Relaxed structures from a DFT study of interstitial Si in AlAs (F-43m)

They can include metastable forms and reference structures, such as a clean host or a free molecule. Learned potentials proposed many of the starting structures, and made any amorphous part.

A periodic cell (Al27As27Si, charge -1, atomic moments summing to 0.4 μB), relaxed in r2SCAN:
55
Lattice="-8.5181 0 8.5181 0 8.5181 8.5181 -8.5181 8.5181 0" pbc="T T T"
Al -2.841 2.834 0.037
Al -8.57 8.486 0.111
Si -7.986 9.547 2.212
Al -2.859 5.667 2.861
Al -0.134 3.054 3.073
As -7.167 7.116 4.233
As -4.317 4.288 4.266
As -10.058 9.963 4.314
Al -8.56 2.834 5.731
Al -2.892 2.87 5.666
Al -5.747 5.721 5.654
Al -0.05 5.691 5.734
Al -8.583 8.542 5.666
Al -2.868 8.528 5.71
Al -5.706 11.372 5.706
Al -14.258 8.517 5.752
As -12.746 9.967 7.032
As -7.155 4.333 7.092
As -9.986 7.122 7.112
As -4.325 7.116 7.101
As -7.152 9.955 7.095
As -10.006 12.776 7.104
Al -5.539 3.061 8.391
Al -2.936 5.642 8.514
Al -8.56 5.726 8.539
Al -11.437 8.524 8.539
Al -5.721 8.551 8.527
Al -8.585 11.358 8.526
Al -5.723 14.19 8.554
As -14.778 9.505 9.114
As -10.065 15.515 9.909
As -9.96 4.298 9.955
As -12.775 7.042 9.989
As -7.141 7.141 9.96
As -4.284 9.947 9.96
As -10.009 9.953 9.96
As -12.819 12.838 10.012
As -7.154 12.754 9.957
Al -14.212 8.559 11.333
Al -5.715 5.753 11.4
Al -8.574 8.545 11.389
Al -11.414 11.366 11.393
Al -5.721 11.352 11.384
Al -8.594 14.186 11.351
Al -11.368 17.022 11.357
As -9.975 7.106 12.804
As -12.823 9.944 12.805
As -7.142 9.946 12.821
As -9.971 12.772 12.811
As -12.807 15.652 12.827
As -15.608 12.88 12.868
Al -11.399 14.194 14.225
As -9.95 9.917 15.672
As -12.802 12.776 15.666
As -15.697 15.578 15.654
